Relaxed structures: Hf2NbTe6

The Nb and Hf atoms of Hf2NbTe6 were arranged in different patterns on the sites that they share. All patterns used one cell of 18 atoms with 6 of these sites, and the atoms and the lattice relaxed.

Hf2NbTe6 (P-31m), P-31m order with 67% unlike pairs, relaxed in r2SCAN+D3(BJ) (VASP):
{"group": "P-31m", "cell": {"a": 6.681, "c": 6.758}, "sites": [["Hf", "2c", "1/3", "2/3", 0], ["Nb", "1a", 0, 0, 0], ["Te", "6k", 0, 0.3293, 0.7373]]}

Hf2NbTe6 (P-31m), P-31m order with 67% unlike pairs, relaxed in rev-vdW-DF2 (VASP):
{"group": "P-31m", "cell": {"a": 6.638, "c": 6.68}, "sites": [["Hf", "2c", "1/3", "2/3", 0], ["Nb", "1a", 0, 0, 0], ["Te", "6k", 0, 0.329, 0.7299]]}

Hf2NbTe6 (P-31c), relaxed in rev-vdW-DF2 (VASP):
{"group": "P-31c", "cell": {"a": 6.64, "c": 13.353}, "sites": [["Hf", "2a", 0, 0, 0.25], ["Hf", "2c", "1/3", "2/3", 0.25], ["Nb", "2d", "1/3", "2/3", 0.75], ["Te", "12i", 0.0041, 0.3374, 0.8851]]}

Hf2NbTe6 (P-31m), P-31m order with 33% unlike pairs, relaxed in r2SCAN+D3(BJ) (VASP):
{"group": "P-31m", "cell": {"a": 6.695, "c": 13.525}, "sites": [["Hf", "1a", 0, 0, 0], ["Hf", "1b", 0, 0, 0.5], ["Hf", "2d", "1/3", "2/3", 0.5], ["Nb", "2c", "1/3", "2/3", 0], ["Te", "6k", 0, 0.3333, 0.6319], ["Te", "6k", 0, 0.3374, 0.13]]}

Hf2NbTe6 (P-31m), P-31m order with 33% unlike pairs, relaxed in rev-vdW-DF2 (VASP):
{"group": "P-31m", "cell": {"a": 6.643, "c": 13.387}, "sites": [["Hf", "1a", 0, 0, 0], ["Hf", "1b", 0, 0, 0.5], ["Hf", "2d", "1/3", "2/3", 0.5], ["Nb", "2c", "1/3", "2/3", 0], ["Te", "6k", 0, 0.3333, 0.636], ["Te", "6k", 0, 0.3377, 0.1335]]}
